Relaxed structures: Zr4TiC4

In Zr4TiC4, every Ti atom was replaced by Hf or Ta. Each began in the structure of Zr4TiC4, and the atoms and the lattice relaxed within its symmetry.

Zr4HfC4 (I4/m), relaxed in PBEsol:
{"group": "I4/m", "cell": {"a": 7.379, "c": 4.655}, "sites": [["C", "8h", 0.0968, 0.7043, 0], ["Hf", "2a", 0, 0, 0], ["Zr", "8h", 0.1086, 0.6893, 0.5]]}

Zr4TaC4 (I4/m), relaxed in PBEsol:
{"group": "I4/m", "cell": {"a": 7.251, "c": 4.682}, "sites": [["C", "8h", 0.0937, 0.7086, 0], ["Ta", "2a", 0, 0, 0], ["Zr", "8h", 0.1072, 0.6924, 0.5]]}
